W3TaMo2B2P2 (Pm)

This crystal was modelled from W3Mo3B2P2 (Amm2; itself made from Mo3B2 by substitution) by replacing 33.3% of the Mo by Ta in an ordered pattern.

GPAW relaxed the cell in PBEsol, with GPAW's PBE PAW data sets, plane waves to 500 eV, Gaussian smearing of 0.1 eV. A copy was also relaxed with the machine-learned potential PET-OMAD-S.

Computing times, on virtual CPUs of a shared server
Method | k-points | One run
PBEsol (GPAW) | 11×5×5 | 2.5 min on 4 CPUs
TPSS (VASP) | 11×5×5 | not given
PET-OMAD-S | n/a | under 1 s on 1 CPU
One run is the wall time to compute the 10-atom cell from scratch, at fixed geometry with those k-points, plus any analysis of its bands, orbitals and charges, which differs between methods.

The density of states is a broadened average over interpolated bands, and can be 20% or more from the value at the Fermi level itself. The formation energy's elemental references include orthorhombic P.

The crystal is monoclinic (Pm). Its primitive cell in POSCAR format:
W3TaMo2B2P2
1.0
-3.1274 0 0
0 -4.7104 4.1183
0 4.9504 4.3858
B P Ta Mo W
2 2 1 2 3
Direct
0 0.1243 0.1107
0 0.8746 0.8931
0 0.6356 0.3614
0 0.3666 0.6386
0.5 0.1454 0.8511
0.5 0.8598 0.1428
0.5 0.6721 0.6893
0 0.9981 0.4915
0 0.5041 0.0039
0.5 0.3194 0.3175

Formation energy (eV/atom): PBEsol gives −0.347, PET-OMAD-S gives −0.356
Volume per atom (Å³): PBEsol gives 12.84, PET-OMAD-S gives 12.78
Bulk modulus (GPa): PET-OMAD-S gives 264
Density of states within 0.4 eV of E_F (states/eV per atom): PBEsol gives 0.53

It has no band gap in PBEsol, and the states at the Fermi level are mainly W d and Mo d.

At 0 K, PET-OMAD-S finds no imaginary vibration in a supercell of 20 atoms. Its PBEsol energy of mixing from W3Mo3B2P2 and W3Ta3B2P2 in the Amm2 structure is +10 meV/atom.